Relaxed structures: Rh2NiAl3

One point defect at a time was put into Rh2NiAl3: Al vacancy (8-fold site); Al vacancy (14-fold site); Ni vacancy. The perfect cell has 24 atoms. Its lattice was held, and the atoms relaxed.

A neutral Al vacancy (8-fold site) in Rh2NiAl3 (P4/mmm), 24-atom cell, relaxed in r2SCAN:
{"group": "I4/mmm", "cell": {"a": 5.925, "c": 17.428}, "sites": [["Al", "2a", 0, 0, 0], ["Al", "4c", 0, 0.5, 0], ["Al", "4e", 0, 0, 0.167], ["Al", "4e", 0, 0, 0.3313], ["Al", "8g", 0, 0.5, 0.1696], ["Ni", "8f", 0.25, 0.25, 0.25], ["Rh", "16m", 0.2487, 0.2487, 0.4142]]}

A neutral Al vacancy (8-fold site) in Rh2NiAl3 (P4/mmm), 24-atom cell, relaxed in PBEsol:
{"group": "I4/mmm", "cell": {"a": 5.909, "c": 17.446}, "sites": [["Al", "2a", 0, 0, 0], ["Al", "4c", 0, 0.5, 0], ["Al", "4e", 0, 0, 0.167], ["Al", "4e", 0, 0, 0.3314], ["Al", "8g", 0, 0.5, 0.1695], ["Ni", "8f", 0.25, 0.25, 0.25], ["Rh", "16m", 0.2484, 0.2484, 0.4144]]}

A neutral Al vacancy (8-fold site) in Rh2NiAl3 (P4/mmm), 24-atom cell, relaxed in r2SCAN+rVV10:
{"group": "I4/mmm", "cell": {"a": 5.912, "c": 17.388}, "sites": [["Al", "2a", 0, 0, 0], ["Al", "4c", 0, 0.5, 0], ["Al", "4e", 0, 0, 0.167], ["Al", "4e", 0, 0, 0.3312], ["Al", "8g", 0, 0.5, 0.1696], ["Ni", "8f", 0.25, 0.25, 0.25], ["Rh", "16m", 0.2484, 0.2484, 0.4143]]}

A neutral Al vacancy (14-fold site) in Rh2NiAl3 (P4/mmm), 24-atom cell, relaxed in r2SCAN:
{"group": "I4mm", "cell": {"a": 5.925, "c": 17.428}, "sites": [["Al", "2a", 0, 0, 0.1743], ["Al", "2a", 0, 0, 0.4974], ["Al", "2a", 0, 0, 0.6721], ["Al", "2a", 0, 0, 0.8301], ["Al", "2a", 0, 0, 0.9961], ["Al", "4b", 0, 0.5, 0.1719], ["Al", "4b", 0, 0.5, 0.3301], ["Al", "4b", 0, 0.5, 0.4987], ["Ni", "8c", 0.2494, 0.2494, 0.2505], ["Rh", "8c", 0.2488, 0.2488, 0.4132], ["Rh", "8c", 0.2496, 0.2496, 0.0864]]}

A neutral Al vacancy (14-fold site) in Rh2NiAl3 (P4/mmm), 24-atom cell, relaxed in PBEsol:
{"group": "I4mm", "cell": {"a": 5.909, "c": 17.446}, "sites": [["Al", "2a", 0, 0, 0.1744], ["Al", "2a", 0, 0, 0.4974], ["Al", "2a", 0, 0, 0.6722], ["Al", "2a", 0, 0, 0.8302], ["Al", "2a", 0, 0, 0.9962], ["Al", "4b", 0, 0.5, 0.1718], ["Al", "4b", 0, 0.5, 0.33], ["Al", "4b", 0, 0.5, 0.4987], ["Ni", "8c", 0.2491, 0.2491, 0.2506], ["Rh", "8c", 0.2486, 0.2486, 0.4132], ["Rh", "8c", 0.2496, 0.2496, 0.0863]]}

A neutral Al vacancy (14-fold site) in Rh2NiAl3 (P4/mmm), 24-atom cell, relaxed in r2SCAN+rVV10:
{"group": "I4mm", "cell": {"a": 5.912, "c": 17.388}, "sites": [["Al", "2a", 0, 0, 0.1743], ["Al", "2a", 0, 0, 0.4975], ["Al", "2a", 0, 0, 0.6723], ["Al", "2a", 0, 0, 0.8301], ["Al", "2a", 0, 0, 0.9961], ["Al", "4b", 0, 0.5, 0.1719], ["Al", "4b", 0, 0.5, 0.33], ["Al", "4b", 0, 0.5, 0.4987], ["Ni", "8c", 0.249, 0.249, 0.2506], ["Rh", "8c", 0.2486, 0.2486, 0.4131], ["Rh", "8c", 0.2496, 0.2496, 0.0864]]}

A neutral Ni vacancy in Rh2NiAl3 (P4/mmm), 24-atom cell, relaxed in r2SCAN:
{"group": "I4/mmm", "cell": {"a": 5.925, "c": 17.428}, "sites": [["Al", "8f", 0.25, 0.25, 0.25], ["Al", "16m", 0.2437, 0.2437, 0.0776], ["Ni", "2b", 0, 0, 0.5], ["Ni", "4c", 0, 0.5, 0], ["Rh", "4e", 0, 0, 0.1673], ["Rh", "4e", 0, 0, 0.3392], ["Rh", "8g", 0, 0.5, 0.1633]]}

A neutral Ni vacancy in Rh2NiAl3 (P4/mmm), 24-atom cell, relaxed in PBEsol:
{"group": "I4/mmm", "cell": {"a": 5.909, "c": 17.446}, "sites": [["Al", "8f", 0.25, 0.25, 0.25], ["Al", "16m", 0.2435, 0.2435, 0.0776], ["Ni", "2b", 0, 0, 0.5], ["Ni", "4c", 0, 0.5, 0], ["Rh", "4e", 0, 0, 0.1675], ["Rh", "4e", 0, 0, 0.3392], ["Rh", "8g", 0, 0.5, 0.1633]]}

A neutral Ni vacancy in Rh2NiAl3 (P4/mmm), 24-atom cell, relaxed in r2SCAN+rVV10:
{"group": "I4/mmm", "cell": {"a": 5.912, "c": 17.388}, "sites": [["Al", "8f", 0.25, 0.25, 0.25], ["Al", "16m", 0.2435, 0.2435, 0.0775], ["Ni", "2b", 0, 0, 0.5], ["Ni", "4c", 0, 0.5, 0], ["Rh", "4e", 0, 0, 0.1674], ["Rh", "4e", 0, 0, 0.3392], ["Rh", "8g", 0, 0.5, 0.1633]]}
